Computed properties of IrCoCu2Al6 (P-3m1)

IrCoCu2Al6 was modelled from IrCoCu2Al6 (P3m1; itself made from CoCu3Al6 by substitution) by rearranging the Co and Ir atoms into a pattern of space group P-3m1.

Structure relaxed by r2SCAN in the program VASP. Also run on that structure: the hybrid HSE06 (VASP) and the hybrid HSEsol (VASP). Relaxed separately: the machine-learned potential MACE-MPA-0.

Computing times, on virtual CPUs of a shared Intel Xeon server
Method | k-points | One run
r2SCAN (VASP) | 8×8×2 | not given
r2SCAN (GPAW) | 8×8×2 | 21 min on 8 CPUs
r2SCAN-L (VASP) | 8×8×2 | not given
HSE06 (VASP) | 8×8×2 | not given
HSEsol (VASP) | 8×8×2 | not given
MACE-MPA-0 | n/a | under 1 s on 1 CPU
One run is the wall time to compute the 20-atom cell from scratch, at fixed geometry with those k-points, plus any analysis of its bands, orbitals and charges, which differs between methods. HSE06 (VASP) takes its exact exchange from every second k-point along each axis. HSEsol (VASP) takes its exact exchange from every second k-point along each axis.

The properties listed below are for a state with no moment on Co. HSE06 tends to make a metal's bands too wide and its moments too large, so a GGA is often nearer to measurement. HSEsol tends to make a metal's bands too wide and its moments too large, so a GGA is often nearer to measurement. HSEsol is HSE06's screened hybrid on PBEsol in place of PBE. The density of states is a broadened average over interpolated bands, and can be 20% or more from the value at the Fermi level itself. The k-mesh alone can make changes of about 3% in the density of states, so its trend here is hardly resolved.

Trigonal, P-3m1 (No. 164), with a = 4.096 Å, c = 20.060 Å
Al 2d (2/3, 1/3, 0.2778), 2d (1/3, 2/3, 0.2100), 2d (2/3, 1/3, 0.0385), 2d (1/3, 2/3, 0.4630), 2c (0, 0, 0.3617), 2c (0, 0, 0.1366)
Co 2d (2/3, 1/3, 0.1566)
Ir 2d (1/3, 2/3, 0.3373)
Cu 2d (1/3, 2/3, 0.0860), 2d (2/3, 1/3, 0.4137)

Property | Method and value
Formation energy (eV/atom) | r2SCAN gives −0.518, MACE-MPA-0 gives −0.485
Volume per atom (Å³) | r2SCAN gives 14.57, MACE-MPA-0 gives 14.80
Bulk modulus (GPa) | MACE-MPA-0 gives 135
Density of states within 0.4 eV of E_F (states/eV per atom) | r2SCAN gives 0.26, HSE06 gives 0.20, HSEsol gives 0.21

It has no band gap in r2SCAN. It has none in HSE06 or HSEsol either.

At 0 K, MACE-MPA-0 finds no imaginary vibration in a supercell of 80 atoms.